Relaxed structures: BAs

In BAs, a fraction x of the As atoms was replaced by Sb. Every composition used one cell of 8 atoms with 4 of these sites, and the atoms and the lattice relaxed.

BAs (F-43m), relaxed in WC (Quantum ESPRESSO):
{"group": "F-43m", "cell": {"a": 4.782}, "sites": [["As", "4c", 0.25, 0.25, 0.25], ["B", "4a", 0, 0, 0]]}

B2SbAs (P-4m2), relaxed in WC (Quantum ESPRESSO):
{"group": "P-4m2", "cell": {"a": 3.537, "c": 5.024}, "sites": [["As", "1a", 0, 0, 0], ["B", "2g", 0, 0.5, 0.2301], ["Sb", "1c", 0.5, 0.5, 0.5]]}

B4Sb3As (P-43m), relaxed in r2SCAN (VASP):
{"group": "P-43m", "cell": {"a": 5.143}, "sites": [["As", "1a", 0, 0, 0], ["B", "4e", 0.2392, 0.2392, 0.7608], ["Sb", "3c", 0, 0.5, 0.5]]}

BSb (F-43m), relaxed in r2SCAN (VASP):
{"group": "F-43m", "cell": {"a": 5.257}, "sites": [["B", "4a", 0, 0, 0], ["Sb", "4c", 0.25, 0.25, 0.25]]}

BSb (F-43m), relaxed in WC (Quantum ESPRESSO):
{"group": "F-43m", "cell": {"a": 5.227}, "sites": [["B", "4a", 0, 0, 0], ["Sb", "4c", 0.25, 0.25, 0.25]]}
